Orthorhombic Zr2CuAuIn from first principles

This crystal was built from Zr2NiAuIn (Cmmm; itself made from Zr2Ni2In by substitution) by replacing Ni by Cu.

We optimised the atoms and lattice with plane-wave PBEsol in GPAW, keeping the symmetry. We then ran r2SCAN (VASP) on the result. For comparison we relaxed it with the machine-learned potential MACE-MPA-0.

Computing times, on virtual CPUs of a shared server
Method | k-points | One run
PBEsol (GPAW) | 5×5×10 | 3.1 min on 8 CPUs
r2SCAN (VASP) | 5×5×10 | not given
MACE-MPA-0 | n/a | under 1 s on 1 CPU
One run is the wall time to compute the 10-atom cell from scratch, at fixed geometry with those k-points, plus any analysis of its bands, orbitals and charges, which differs between methods.

A machine-learned potential finds that this structure, once disturbed, distorts and gains at least 21 meV per atom. The density of states is a broadened average over interpolated bands, and can be 20% or more from the value at the Fermi level itself.

Method | Formation energy (eV/atom) | Volume per atom (Å³) | Bulk modulus (GPa) | Density of states at E_F (states/eV per atom)
PBEsol | −0.432 | 18.79 | n/a | 0.64
MACE-MPA-0 | −0.368 | 19.62 | 101 | n/a
r2SCAN | n/a | n/a | n/a | 0.57

It has no band gap in PBEsol, and the states at the Fermi level are mainly Zr d.

At 0 K, MACE-MPA-0 finds it unstable, with imaginary vibration in a supercell of 40 atoms (down to 61i cm⁻¹).

The crystal is orthorhombic (Cmmm). Its primitive cell in extended XYZ format, in Å:
10
Lattice="0 -5.2602 -5.1485 0 5.2602 -5.1485 3.4686 0 0" pbc="T T T"
Cu 0 0 -9.061
Cu 0 0 -1.236
Zr 1.734 -3.562 -5.148
Zr 1.734 0 -3.253
Zr 1.734 0 -7.044
Zr 1.734 3.562 -5.148
In 0 2.63 -2.574
In 0 -2.63 -2.574
Au 0 -1.364 -5.148
Au 0 1.364 -5.148